Relaxed structures: CsMnI3

In CsMnI3, one Cs atom in 6 was replaced by K, Sr or Ba. All runs used one cell of 30 atoms, in which the atoms and the lattice relaxed.

CsMnI3 (P63/mmc), spin-polarized, relaxed in PBE (VASP):
{"group": "P6_3/mmc", "cell": {"a": 8.376, "c": 6.964}, "sites": [["Cs", "2c", "1/3", "2/3", 0.25], ["I", "6h", 0.1604, 0.3207, 0.75], ["Mn", "2a", 0, 0, 0]]}

CsMnI3 (P63/mmc), spin-polarized, relaxed in PBEsol (SIESTA):
{"group": "P6_3/mmc", "cell": {"a": 8.04, "c": 6.743}, "sites": [["Cs", "2c", "1/3", "2/3", 0.25], ["I", "6h", 0.1657, 0.3313, 0.75], ["Mn", "2a", 0, 0, 0]]}

K substituting for Cs in CsMnI3 (P63/mmc), 1 in 6, spin-polarized, relaxed in PBE (VASP):
{"group": "R3", "cell": {"a": 14.44, "c": 20.862}, "sites": [["Cs", "3a", 0, 0, 0.0829], ["Cs", "3a", 0, 0, 0.7504], ["Cs", "9b", 0.0001, 0.3334, 0.5833], ["I", "9b", 0, 0.8266, 0.9167], ["I", "9b", 0.0016, 0.8294, 0.2495], ["I", "9b", 0.0044, 0.507, 0.0838], ["I", "9b", 0.1591, 0.8257, 0.75], ["I", "9b", 0.1627, 0.6682, 0.2505], ["I", "9b", 0.1641, 0.8263, 0.0828], ["K", "3a", 0, 0, 0.4166], ["Mn", "9b", 0.0009, 0.6688, 0.3332], ["Mn", "9b", 0.0022, 0.6675, 0.1668]]}

K substituting for Cs in CsMnI3 (P63/mmc), 1 in 6, spin-polarized, relaxed in r2SCAN (VASP):
{"group": "R3", "cell": {"a": 14.295, "c": 20.809}, "sites": [["Cs", "3a", 0, 0, 0.082], ["Cs", "3a", 0, 0, 0.7513], ["Cs", "9b", 0, 0.3324, 0.9166], ["I", "9b", 0.0026, 0.8321, 0.2491], ["I", "9b", 0.005, 0.5047, 0.0842], ["I", "9b", 0.1605, 0.8271, 0.75], ["I", "9b", 0.1612, 0.6667, 0.5833], ["I", "9b", 0.1655, 0.6692, 0.251], ["I", "9b", 0.1671, 0.8288, 0.0824], ["K", "3a", 0, 0, 0.4165], ["Mn", "9b", 0.0015, 0.6707, 0.3336], ["Mn", "9b", 0.0043, 0.6684, 0.1665]]}

K substituting for Cs in CsMnI3 (P63/mmc), 1 in 6, spin-polarized, relaxed in PBEsol (SIESTA):
{"group": "R3", "cell": {"a": 13.887, "c": 20.205}, "sites": [["Cs", "3a", 0, 0, 0.0831], ["Cs", "3a", 0, 0, 0.7502], ["Cs", "9b", 0, 0.3334, 0.5833], ["I", "9b", 0, 0.8322, 0.9167], ["I", "9b", 0.0008, 0.8336, 0.2498], ["I", "9b", 0.0032, 0.502, 0.0837], ["I", "9b", 0.1652, 0.8319, 0.75], ["I", "9b", 0.1669, 0.6675, 0.2502], ["I", "9b", 0.1679, 0.8314, 0.083], ["K", "3a", 0, 0, 0.4165], ["Mn", "9b", 0.0004, 0.6661, 0.9999], ["Mn", "9b", 0.001, 0.6672, 0.1668]]}

Sr substituting for Cs in CsMnI3 (P63/mmc), 1 in 6, spin-polarized, relaxed in PBE (VASP):
{"group": "R3", "cell": {"a": 14.605, "c": 20.657}, "sites": [["Cs", "3a", 0, 0, 0.0841], ["Cs", "3a", 0, 0, 0.7509], ["Cs", "9b", 0.0067, 0.3473, 0.5845], ["I", "9b", 0.0148, 0.8289, 0.9207], ["I", "9b", 0.0356, 0.8559, 0.579], ["I", "9b", 0.0373, 0.8357, 0.2402], ["I", "9b", 0.159, 0.8071, 0.7495], ["I", "9b", 0.1803, 0.3611, 0.4129], ["I", "9b", 0.1975, 0.7939, 0.0792], ["Mn", "9b", 0.0026, 0.6789, 0.3357], ["Mn", "9b", 0.0048, 0.6579, 0.1644], ["Sr", "3a", 0, 0, 0.4669]]}

Sr substituting for Cs in CsMnI3 (P63/mmc), 1 in 6, spin-polarized, relaxed in PBEsol (SIESTA):
{"group": "R3", "cell": {"a": 13.919, "c": 19.899}, "sites": [["Cs", "3a", 0, 0, 0.0824], ["Cs", "3a", 0, 0, 0.7522], ["Cs", "9b", 0.0024, 0.34, 0.5823], ["I", "9b", 0.0122, 0.8374, 0.9187], ["I", "9b", 0.0213, 0.8495, 0.5816], ["I", "9b", 0.022, 0.8427, 0.2444], ["I", "9b", 0.169, 0.8214, 0.7485], ["I", "9b", 0.173, 0.3502, 0.4146], ["I", "9b", 0.189, 0.3817, 0.0819], ["Mn", "9b", 0.0006, 0.6732, 0.3327], ["Mn", "9b", 0.001, 0.6639, 0.1658], ["Sr", "3a", 0, 0, 0.4538]]}
